Relaxed structures: W2Mo2SeTe7

A uniaxial stress strained W2Mo2SeTe7 along [010]. Positive strain is tensile. Indices refer to the conventional cell of the ordered crystal (Pm). The atoms and the rest of the lattice relaxed, so that the only stress is the imposed one.

W2Mo2SeTe7 (Pm), relaxed in rev-vdW-DF2 (VASP):
{"group": "Pm", "cell": {"a": 6.07, "b": 3.508, "c": 14.007, "beta": 90.07}, "sites": [["Mo", "1b", 0.3262, 0.5, 0.2542], ["Mo", "1b", 0.6664, 0.5, 0.7484], ["Se", "1a", 0.1677, 0, 0.3695], ["Te", "1a", 0.1686, 0, 0.1207], ["Te", "1a", 0.8321, 0, 0.8792], ["Te", "1a", 0.833, 0, 0.6181], ["Te", "1b", 0.3318, 0.5, 0.6178], ["Te", "1b", 0.3344, 0.5, 0.8793], ["Te", "1b", 0.6655, 0.5, 0.1256], ["Te", "1b", 0.6663, 0.5, 0.3837], ["W", "1a", 0.166, 0, 0.749], ["W", "1a", 0.842, 0, 0.2545]]}

W2Mo2SeTe7 (Pm), -0.5% uniaxial strain along [010], relaxed in rev-vdW-DF2 (VASP):
{"group": "Pm", "cell": {"a": 6.076, "b": 3.49, "c": 14.021, "beta": 90.07}, "sites": [["Mo", "1b", 0.3261, 0.5, 0.2542], ["Mo", "1b", 0.6665, 0.5, 0.7484], ["Se", "1a", 0.1672, 0, 0.3696], ["Te", "1a", 0.1681, 0, 0.1206], ["Te", "1a", 0.8326, 0, 0.8793], ["Te", "1a", 0.8335, 0, 0.618], ["Te", "1b", 0.3323, 0.5, 0.6178], ["Te", "1b", 0.3349, 0.5, 0.8794], ["Te", "1b", 0.665, 0.5, 0.1256], ["Te", "1b", 0.6657, 0.5, 0.3837], ["W", "1a", 0.166, 0, 0.749], ["W", "1a", 0.842, 0, 0.2545]]}

W2Mo2SeTe7 (Pm), -1% uniaxial strain along [010], relaxed in rev-vdW-DF2 (VASP):
{"group": "Pm", "cell": {"a": 6.082, "b": 3.473, "c": 14.032, "beta": 90.07}, "sites": [["Mo", "1b", 0.3261, 0.5, 0.2542], ["Mo", "1b", 0.6665, 0.5, 0.7484], ["Se", "1a", 0.1668, 0, 0.3697], ["Te", "1a", 0.1677, 0, 0.1205], ["Te", "1a", 0.833, 0, 0.8794], ["Te", "1a", 0.8339, 0, 0.6179], ["Te", "1b", 0.3328, 0.5, 0.6177], ["Te", "1b", 0.3354, 0.5, 0.8795], ["Te", "1b", 0.6646, 0.5, 0.1255], ["Te", "1b", 0.6652, 0.5, 0.3837], ["W", "1a", 0.1659, 0, 0.749], ["W", "1a", 0.842, 0, 0.2545]]}

W2Mo2SeTe7 (Pm), -1.5% uniaxial strain along [010], relaxed in rev-vdW-DF2 (VASP):
{"group": "Pm", "cell": {"a": 6.087, "b": 3.455, "c": 14.046, "beta": 90.08}, "sites": [["Mo", "1b", 0.3259, 0.5, 0.2542], ["Mo", "1b", 0.6666, 0.5, 0.7483], ["Se", "1a", 0.1663, 0, 0.3698], ["Te", "1a", 0.1671, 0, 0.1205], ["Te", "1a", 0.8336, 0, 0.8795], ["Te", "1a", 0.8344, 0, 0.6178], ["Te", "1b", 0.3333, 0.5, 0.6176], ["Te", "1b", 0.336, 0.5, 0.8795], ["Te", "1b", 0.664, 0.5, 0.1255], ["Te", "1b", 0.6647, 0.5, 0.3838], ["W", "1a", 0.166, 0, 0.749], ["W", "1a", 0.842, 0, 0.2545]]}

W2Mo2SeTe7 (Pm), -1.5% uniaxial strain along [010], other dimensions held, relaxed in rev-vdW-DF2 (VASP):
{"group": "Pm", "cell": {"a": 6.07, "b": 3.455, "c": 14.007, "beta": 90.07}, "sites": [["Mo", "1b", 0.326, 0.5, 0.2542], ["Mo", "1b", 0.6666, 0.5, 0.7483], ["Se", "1a", 0.1666, 0, 0.3702], ["Te", "1a", 0.1674, 0, 0.12], ["Te", "1a", 0.8333, 0, 0.8799], ["Te", "1a", 0.8343, 0, 0.6174], ["Te", "1b", 0.3331, 0.5, 0.6171], ["Te", "1b", 0.3358, 0.5, 0.88], ["Te", "1b", 0.6642, 0.5, 0.125], ["Te", "1b", 0.6649, 0.5, 0.3842], ["W", "1a", 0.166, 0, 0.749], ["W", "1a", 0.842, 0, 0.2545]]}
